Relaxed structures: Sc5Ge3

The amount of Nb in Sc5Ge3 was varied, by putting it in place of one Sc atom (8-fold site) in cells of 32 and 16 atoms. In each cell the atoms and the lattice relaxed.

Sc5Ge3 (P63/mcm), relaxed in HSEsol:
{"group": "P6_3/mcm", "cell": {"a": 7.868, "c": 5.836}, "sites": [["Ge", "6g", 0, 0.3939, 0.75], ["Sc", "4d", "1/3", "2/3", 0], ["Sc", "6g", 0, 0.2403, 0.25]]}

Nb substituting for Sc (8-fold site) in Sc5Ge3 (P63/mcm), 5% Nb, relaxed in r2SCAN:
{"group": "P312", "cell": {"a": 7.934, "c": 11.684}, "sites": [["Ge", "6l", 0.0012, 0.3927, 0.8794], ["Ge", "6l", 0.3937, 0.0003, 0.3737], ["Nb", "1c", "1/3", "2/3", 0], ["Sc", "1d", "1/3", "2/3", 0.5], ["Sc", "1e", "2/3", "1/3", 0], ["Sc", "1f", "2/3", "1/3", 0.5], ["Sc", "2h", "1/3", "2/3", 0.2442], ["Sc", "2i", "2/3", "1/3", 0.2476], ["Sc", "6l", 0.0007, 0.2409, 0.6263], ["Sc", "6l", 0.0023, 0.2452, 0.1221]]}

Nb substituting for Sc (8-fold site) in Sc5Ge3 (P63/mcm), 5% Nb, relaxed in PBEsol:
{"group": "P312", "cell": {"a": 7.874, "c": 11.526}, "sites": [["Ge", "6l", 0.0021, 0.3949, 0.8795], ["Ge", "6l", 0.3948, 0.0003, 0.3737], ["Nb", "1c", "1/3", "2/3", 0], ["Sc", "1d", "1/3", "2/3", 0.5], ["Sc", "1e", "2/3", "1/3", 0], ["Sc", "1f", "2/3", "1/3", 0.5], ["Sc", "2h", "1/3", "2/3", 0.2456], ["Sc", "2i", "2/3", "1/3", 0.2478], ["Sc", "6l", 0.0007, 0.2405, 0.626], ["Sc", "6l", 0.0018, 0.244, 0.1227]]}

Nb substituting for Sc (8-fold site) in Sc5Ge3 (P63/mcm), 5% Nb, relaxed in HSE06:
{"group": "P312", "cell": {"a": 7.932, "c": 11.661}, "sites": [["Ge", "6l", 0.0011, 0.3933, 0.8799], ["Ge", "6l", 0.3948, 0.0003, 0.3737], ["Nb", "1c", "1/3", "2/3", 0], ["Sc", "1d", "1/3", "2/3", 0.5], ["Sc", "1e", "2/3", "1/3", 0], ["Sc", "1f", "2/3", "1/3", 0.5], ["Sc", "2h", "1/3", "2/3", 0.242], ["Sc", "2i", "2/3", "1/3", 0.2471], ["Sc", "6l", 0.0008, 0.2398, 0.6268], ["Sc", "6l", 0.0022, 0.2444, 0.1213]]}

Nb substituting for Sc (8-fold site) in Sc5Ge3 (P63/mcm), 10% Nb, relaxed in r2SCAN:
{"group": "P312", "cell": {"a": 7.923, "c": 5.789}, "sites": [["Ge", "6l", 0.3321, 0.0592, 0.2443], ["Nb", "1a", 0, 0, 0], ["Sc", "1b", 0, 0, 0.5], ["Sc", "1e", "2/3", "1/3", 0], ["Sc", "1f", "2/3", "1/3", 0.5], ["Sc", "6l", 0.0914, 0.4211, 0.7533]]}

Nb substituting for Sc (8-fold site) in Sc5Ge3 (P63/mcm), 10% Nb, relaxed in PBEsol:
{"group": "P312", "cell": {"a": 7.863, "c": 5.713}, "sites": [["Ge", "6l", 0.3954, 0.0019, 0.2437], ["Nb", "1e", "2/3", "1/3", 0], ["Sc", "1c", "1/3", "2/3", 0], ["Sc", "1d", "1/3", "2/3", 0.5], ["Sc", "1f", "2/3", "1/3", 0.5], ["Sc", "6l", 0.2444, 0.003, 0.7528]]}

Nb substituting for Sc (8-fold site) in Sc5Ge3 (P63/mcm), 10% Nb, relaxed in HSEsol:
{"group": "P312", "cell": {"a": 7.851, "c": 5.726}, "sites": [["Ge", "6l", 0.3318, 0.0604, 0.2435], ["Nb", "1a", 0, 0, 0], ["Sc", "1b", 0, 0, 0.5], ["Sc", "1e", "2/3", "1/3", 0], ["Sc", "1f", "2/3", "1/3", 0.5], ["Sc", "6l", 0.0925, 0.4218, 0.7532]]}

Nb substituting for Sc (8-fold site) in Sc5Ge3 (P63/mcm), 10% Nb, relaxed in HSE06:
{"group": "P312", "cell": {"a": 7.913, "c": 5.782}, "sites": [["Ge", "6l", 0.3319, 0.0603, 0.2435], ["Nb", "1a", 0, 0, 0], ["Sc", "1b", 0, 0, 0.5], ["Sc", "1e", "2/3", "1/3", 0], ["Sc", "1f", "2/3", "1/3", 0.5], ["Sc", "6l", 0.0925, 0.4216, 0.7536]]}
